Relaxed structures: Ta5AuS

In Ta5AuS, one S atom in 4 was replaced by P or Te. All runs used one cell of 28 atoms, in which the atoms and the lattice relaxed.

P substituting for S in Ta5AuS (F-43m), 1 in 4, relaxed in PBE (VASP):
{"group": "R3m", "cell": {"a": 8.921, "c": 21.867}, "sites": [["Au", "3a", 0, 0, 0.8994], ["Au", "9b", 0.2002, 0.4003, 0.7002], ["P", "3a", 0, 0, 0.6327], ["S", "9b", 0.176, 0.352, 0.4558], ["Ta", "3a", 0, 0, 0.1179], ["Ta", "3a", 0, 0, 0.3321], ["Ta", "9b", 0.0198, 0.5099, 0.6273], ["Ta", "9b", 0.0354, 0.5177, 0.4911], ["Ta", "9b", 0.0737, 0.5368, 0.2316], ["Ta", "9b", 0.1094, 0.2188, 0.2228], ["Ta", "9b", 0.1844, 0.3687, 0.3424], ["Ta", "9b", 0.2025, 0.4051, 0.1015]]}

Te substituting for S in Ta5AuS (F-43m), 1 in 4, relaxed in PBE (VASP):
{"group": "R3m", "cell": {"a": 9.049, "c": 21.872}, "sites": [["Au", "3a", 0, 0, 0.1016], ["Au", "9b", 0.0687, 0.5343, 0.6341], ["S", "9b", 0.0161, 0.5081, 0.8767], ["Ta", "3a", 0, 0, 0.669], ["Ta", "3a", 0, 0, 0.8829], ["Ta", "9b", 0.0121, 0.506, 0.9888], ["Ta", "9b", 0.0663, 0.5332, 0.2327], ["Ta", "9b", 0.1757, 0.3515, 0.707], ["Ta", "9b", 0.1828, 0.3656, 0.843], ["Ta", "9b", 0.1906, 0.3812, 0.1011], ["Ta", "9b", 0.2163, 0.1081, 0.7784], ["Te", "3a", 0, 0, 0.3611]]}
